Relaxed structures: Ti2CoCu

In Ti2CoCu, every Co atom was replaced by Ni, Ru or Ir. Each began in the structure of Ti2CoCu, and the atoms and the lattice relaxed within its symmetry.

Ti2IrCu (P21/m), held on the lattice of Ti2CoCu, relaxed in LDA:
{"group": "P2_1/m", "cell": {"a": 6.106, "b": 3.012, "c": 6.416, "beta": 118.29}, "sites": [["Cu", "2e", 0.3274, 0.25, 0.8781], ["Ir", "2e", 0.2118, 0.75, 0.1394], ["Ti", "2e", 0.0486, 0.25, 0.3513], ["Ti", "2e", 0.4348, 0.75, 0.6356]]}
